Crystal record: BaPb4Te4S (Immm)

This crystal was built from BaPb4Se5 (Immm) by replacing Se by Te, then replacing 20% of the Te by S in an ordered pattern.

The geometry is from HSE06 (VASP, 520 eV cutoff) under symmetry constraints. Values from r2SCAN (VASP) and the machine-learned potential PET-OMat-S follow a separate relaxation.

Computing times, on virtual CPUs of a shared Intel Xeon server
Method | k-points | One run
HSE06 (VASP) | 3×3×3 | 9.1 min on 16 CPUs
r2SCAN (VASP) | 5×5×5 | 5.9 min on 8 CPUs
MS1 (VASP) | 5×5×5 | 11 min on 2 CPUs
TPSSh (VASP) | 3×3×3 | 5.7 min on 16 CPUs
PET-OMat-S | n/a | under 1 s on 1 CPU
One run is the wall time to compute the 10-atom cell from scratch, at fixed geometry with those k-points, plus any analysis of its bands, orbitals and charges, which differs between methods. Semilocal runs correct the energies, forces and stresses of HSE06 (VASP) for a coarse k-mesh, and a single run's time leaves them out.

Spin-orbit coupling is left out of the properties listed below, though the crystal holds Pb and Te. The formation energy's elemental references include the S8 molecule. The HSE06 k-mesh is coarse, which can put its gap about 0.1 eV off.

The crystal is orthorhombic (Immm). Its primitive cell in extended XYZ format, in Å:
10
Lattice="-4.6095 0 0 0 6.4731 0 2.3047 -3.2366 -11.527" pbc="T T T"
S 0 3.237 0
Te 0 3.237 -9.026
Te -2.305 0 -2.501
Te 0 3.237 -4.442
Te -2.305 0 -7.085
Ba 0 0 0
Pb -2.305 3.237 -6.774
Pb 0 0 -4.753
Pb -2.305 3.237 -2.101
Pb 0 0 -9.426

Ba has 2 S at 3.24 and 4 Te at 3.40 Å.

Property | HSE06 | r2SCAN | PET-OMat-S
Band gap (eV) | 1.41 | 1.23 | n/a
Formation energy (eV/atom) | −0.779 | −0.841 | −0.699
Volume per atom (Å³) | 34.39 | 34.71 | 35.22
Bulk modulus (GPa) | n/a | n/a | 37
Harmonic-mean electron mass (m_e) | n/a | 0.190 | n/a

In HSE06 the gap is indirect. PBEsol in the program VASP disagrees on the band gap, giving 0.81 eV.

At 0 K, PET-OMat-S finds it unstable, with imaginary vibration at the zone centre (down to 48i cm⁻¹). Its HSE06 energy of mixing from BaPb4Te5 and BaPb4S5 in the Immm structure is +13 meV/atom.